Relaxed structures: MnFe2Co4Pd2

The amount of Ni in MnFe2Co4Pd2 was varied, by putting it in place of one Pd atom (site 2 of 2) in cells of 36 and 18 atoms. In each cell the atoms and the lattice relaxed.

MnFe2Co4Pd2 (P3m1), spin-polarized, relaxed in r2SCAN:
{"group": "P3m1", "cell": {"a": 2.666, "c": 18.399}, "sites": [["Co", "1b", "1/3", "2/3", 0.2212], ["Co", "1c", "2/3", "1/3", 0.1189], ["Co", "1c", "2/3", "1/3", 0.4434], ["Co", "1c", "2/3", "1/3", 0.785], ["Fe", "1b", "1/3", "2/3", 0.5489], ["Fe", "1b", "1/3", "2/3", 0.8835], ["Mn", "1a", 0, 0, 0.3333], ["Pd", "1a", 0, 0, 0.0003], ["Pd", "1a", 0, 0, 0.6654]]}

MnFe2Co4Pd2 (P3m1), spin-polarized, relaxed in HSE06:
{"group": "P3m1", "cell": {"a": 2.746, "c": 18.455}, "sites": [["Co", "1b", "1/3", "2/3", 0.2205], ["Co", "1c", "2/3", "1/3", 0.1173], ["Co", "1c", "2/3", "1/3", 0.4471], ["Co", "1c", "2/3", "1/3", 0.7843], ["Fe", "1b", "1/3", "2/3", 0.5506], ["Fe", "1b", "1/3", "2/3", 0.8846], ["Mn", "1a", 0, 0, 0.3334], ["Pd", "1a", 0, 0, 0.6642], ["Pd", "1a", 0, 0, 0.9981]]}

Ni substituting for Pd (site 2 of 2) in MnFe2Co4Pd2 (P3m1), 12.5% Ni, spin-polarized, relaxed in r2SCAN:
{"group": "P3m1", "cell": {"a": 5.305, "c": 18.37}, "sites": [["Co", "1b", "1/3", "2/3", 0.1184], ["Co", "1b", "1/3", "2/3", 0.4453], ["Co", "1b", "1/3", "2/3", 0.7851], ["Co", "1c", "2/3", "1/3", 0.2219], ["Co", "3d", 0.1668, 0.3337, 0.2216], ["Co", "3d", 0.3248, 0.1624, 0.782], ["Co", "3d", 0.3325, 0.1663, 0.4444], ["Co", "3d", 0.3339, 0.167, 0.119], ["Fe", "1c", "2/3", "1/3", 0.5495], ["Fe", "1c", "2/3", "1/3", 0.88], ["Fe", "3d", 0.1646, 0.3292, 0.5511], ["Fe", "3d", 0.1662, 0.3324, 0.883], ["Mn", "1a", 0, 0, 0.3337], ["Mn", "3d", 0.0002, 0.5001, 0.3343], ["Ni", "1a", 0, 0, 0.6634], ["Pd", "1a", 0, 0, 0.0006], ["Pd", "3d", 0.5002, 0.0003, 0.6657], ["Pd", "3d", 0.5002, 0.0004, 0.9995]]}

Ni substituting for Pd (site 2 of 2) in MnFe2Co4Pd2 (P3m1), 12.5% Ni, spin-polarized, relaxed in PBEsol (doubtful):
{"group": "P3m1", "cell": {"a": 5.089, "c": 18.546}, "sites": [["Co", "1b", "1/3", "2/3", 0.1226], ["Co", "1b", "1/3", "2/3", 0.4396], ["Co", "1b", "1/3", "2/3", 0.7803], ["Co", "1c", "2/3", "1/3", 0.2269], ["Co", "3d", 0.1683, 0.3367, 0.2258], ["Co", "3d", 0.3268, 0.1634, 0.7777], ["Co", "3d", 0.3334, 0.1667, 0.1231], ["Co", "3d", 0.3353, 0.1677, 0.439], ["Fe", "1c", "2/3", "1/3", 0.5453], ["Fe", "1c", "2/3", "1/3", 0.8844], ["Fe", "3d", 0.1638, 0.3276, 0.547], ["Fe", "3d", 0.1661, 0.3322, 0.886], ["Mn", "1a", 0, 0, 0.3357], ["Mn", "3d", 0.0019, 0.501, 0.3342], ["Ni", "1a", 0, 0, 0.6623], ["Pd", "1a", 0, 0, 0.0046], ["Pd", "3d", 0.5, 0, 0.6627], ["Pd", "3d", 0.5001, 0.0001, 0.0039]]}

Ni substituting for Pd (site 2 of 2) in MnFe2Co4Pd2 (P3m1), 25% Ni, spin-polarized, relaxed in r2SCAN:
18
Lattice="2.6488 0 0 -1.3244 2.294 0 0 0 36.5079" pbc="T T T"
Pd 0 0 0.091
Co 1.324 0.765 2.281
Co 0 1.529 4.172
Mn 0 0 6.242
Co 1.324 0.765 8.276
Fe 0 1.529 10.206
Ni 0 0 12.126
Co 1.324 0.765 14.108
Fe 0 1.529 15.954
Pd 0 0 18.112
Co 1.324 0.765 20.301
Co 0 1.529 22.192
Mn 0 0 24.26
Co 1.324 0.765 26.288
Fe 0 1.529 28.25
Pd 0 0 30.404
Co 1.324 0.765 32.613
Fe 0 1.529 34.441

Ni substituting for Pd (site 2 of 2) in MnFe2Co4Pd2 (P3m1), 25% Ni, spin-polarized, relaxed in PBEsol:
18
Lattice="2.5292 0 0 -1.2646 2.1903 0 0 0 36.9168" pbc="T T T"
Pd 0 0 0.174
Co 1.265 0.73 2.384
Co 0 1.46 4.315
Mn 0 0 6.298
Co 1.265 0.73 8.211
Fe 0 1.46 10.222
Ni 0 0 12.217
Co 1.265 0.73 14.203
Fe 0 1.46 16.216
Pd 0 0 18.423
Co 1.265 0.73 20.634
Co 0 1.46 22.564
Mn 0 0 24.549
Co 1.265 0.73 26.46
Fe 0 1.46 28.476
Pd 0 0 30.681
Co 1.265 0.73 32.883
Fe 0 1.46 34.884

Ni substituting for Pd (site 2 of 2) in MnFe2Co4Pd2 (P3m1), 25% Ni, spin-polarized, relaxed in HSE06:
18
Lattice="2.737 0 0 -1.3685 2.3703 0 0 0 36.6104" pbc="T T T"
Pd 0 0 0.023
Co 1.368 0.79 2.227
Co 0 1.58 4.138
Mn 0 0 6.228
Co 1.368 0.79 8.322
Fe 0 1.58 10.271
Ni 0 0 12.184
Co 1.368 0.79 14.181
Fe 0 1.58 16.046
Pd 0 0 18.145
Co 1.368 0.79 20.35
Co 0 1.58 22.259
Mn 0 0 24.34
Co 1.368 0.79 26.439
Fe 0 1.58 28.359
Pd 0 0 30.459
Co 1.368 0.79 32.683
Fe 0 1.58 34.535
